Relaxed structures: CuZnBi

The amount of Te in CuZnBi was varied, by putting it in place of one Bi atom in cells of 48, 24 and 12 atoms. In each cell the atoms and the lattice relaxed.

CuZnBi (F-43m), relaxed in WC (GPAW):
{"group": "F-43m", "cell": {"a": 6.198}, "sites": [["Bi", "4d", 0.25, 0.25, 0.75], ["Cu", "4a", 0, 0, 0], ["Zn", "4c", 0.25, 0.25, 0.25]]}

CuZnBi (F-43m), relaxed in MS2 (GPAW):
{"group": "F-43m", "cell": {"a": 6.165}, "sites": [["Bi", "4d", 0.25, 0.25, 0.75], ["Cu", "4a", 0, 0, 0], ["Zn", "4c", 0.25, 0.25, 0.25]]}

CuZnBi (F-43m), relaxed in HSE06 (our DFT code):
{"group": "F-43m", "cell": {"a": 6.268}, "sites": [["Bi", "4d", 0.25, 0.25, 0.75], ["Cu", "4a", 0, 0, 0], ["Zn", "4c", 0.25, 0.25, 0.25]]}

Te substituting for Bi in CuZnBi (F-43m), 6.25% Te, relaxed in r2SCAN (our DFT code):
{"group": "I-43m", "cell": {"a": 12.453}, "sites": [["Bi", "6b", 0, 0, 0.5], ["Bi", "24g", 0.0004, 0.2485, 0.2485], ["Cu", "8c", 0.1209, 0.1209, 0.1209], ["Cu", "24g", 0.1244, 0.3737, 0.3737], ["Te", "2a", 0, 0, 0], ["Zn", "8c", 0.2495, 0.2495, 0.2495], ["Zn", "12d", 0, 0.25, 0.5], ["Zn", "12e", 0, 0, 0.2541]]}

Te substituting for Bi in CuZnBi (F-43m), 6.25% Te, relaxed in PBEsol (our DFT code):
{"group": "I-43m", "cell": {"a": 12.375}, "sites": [["Bi", "6b", 0, 0, 0.5], ["Bi", "24g", 0.0006, 0.2485, 0.2485], ["Cu", "8c", 0.1206, 0.1206, 0.1206], ["Cu", "24g", 0.1246, 0.3738, 0.3738], ["Te", "2a", 0, 0, 0], ["Zn", "8c", 0.2495, 0.2495, 0.2495], ["Zn", "12d", 0, 0.25, 0.5], ["Zn", "12e", 0, 0, 0.2534]]}

Te substituting for Bi in CuZnBi (F-43m), 12.5% Te, relaxed in r2SCAN (our DFT code):
{"group": "F-43m", "cell": {"a": 12.443}, "sites": [["Bi", "4b", 0, 0, 0.5], ["Bi", "24g", 0.0005, 0.25, 0.25], ["Cu", "16e", 0.1225, 0.1225, 0.1225], ["Cu", "16e", 0.1257, 0.1257, 0.6257], ["Te", "4a", 0, 0, 0], ["Zn", "4c", 0.25, 0.25, 0.25], ["Zn", "4d", 0.25, 0.25, 0.75], ["Zn", "24f", 0, 0, 0.2552]]}

Te substituting for Bi in CuZnBi (F-43m), 12.5% Te, relaxed in PBEsol (our DFT code):
{"group": "F-43m", "cell": {"a": 12.362}, "sites": [["Bi", "4b", 0, 0, 0.5], ["Bi", "24g", 0.0006, 0.25, 0.25], ["Cu", "16e", 0.1221, 0.1221, 0.1221], ["Cu", "16e", 0.1257, 0.1257, 0.6257], ["Te", "4a", 0, 0, 0], ["Zn", "4c", 0.25, 0.25, 0.25], ["Zn", "4d", 0.25, 0.25, 0.75], ["Zn", "24f", 0, 0, 0.2541]]}

Te substituting for Bi in CuZnBi (F-43m), 25% Te, relaxed in r2SCAN (our DFT code):
{"group": "P-43m", "cell": {"a": 6.215}, "sites": [["Bi", "3d", 0, 0, 0.5], ["Cu", "4e", 0.2537, 0.2537, 0.7463], ["Te", "1b", 0.5, 0.5, 0.5], ["Zn", "1a", 0, 0, 0], ["Zn", "3c", 0, 0.5, 0.5]]}

Te substituting for Bi in CuZnBi (F-43m), 25% Te, relaxed in PBEsol (our DFT code):
{"group": "P-43m", "cell": {"a": 6.173}, "sites": [["Bi", "3d", 0, 0, 0.5], ["Cu", "4e", 0.2546, 0.2546, 0.7454], ["Te", "1b", 0.5, 0.5, 0.5], ["Zn", "1a", 0, 0, 0], ["Zn", "3c", 0, 0.5, 0.5]]}

Te substituting for Bi in CuZnBi (F-43m), 25% Te, relaxed in WC (GPAW):
{"group": "P-43m", "cell": {"a": 6.184}, "sites": [["Bi", "3d", 0, 0, 0.5], ["Cu", "4e", 0.2545, 0.2545, 0.7455], ["Te", "1b", 0.5, 0.5, 0.5], ["Zn", "1a", 0, 0, 0], ["Zn", "3c", 0, 0.5, 0.5]]}

Te substituting for Bi in CuZnBi (F-43m), 25% Te, relaxed in MS2 (GPAW):
{"group": "P-43m", "cell": {"a": 6.149}, "sites": [["Bi", "3d", 0, 0, 0.5], ["Cu", "4e", 0.2546, 0.2546, 0.7454], ["Te", "1b", 0.5, 0.5, 0.5], ["Zn", "1a", 0, 0, 0], ["Zn", "3c", 0, 0.5, 0.5]]}

Te substituting for Bi in CuZnBi (F-43m), 25% Te, relaxed in HSE06 (our DFT code):
{"group": "P-43m", "cell": {"a": 6.258}, "sites": [["Bi", "3d", 0, 0, 0.5], ["Cu", "4e", 0.2532, 0.2532, 0.7468], ["Te", "1b", 0.5, 0.5, 0.5], ["Zn", "1a", 0, 0, 0], ["Zn", "3c", 0, 0.5, 0.5]]}
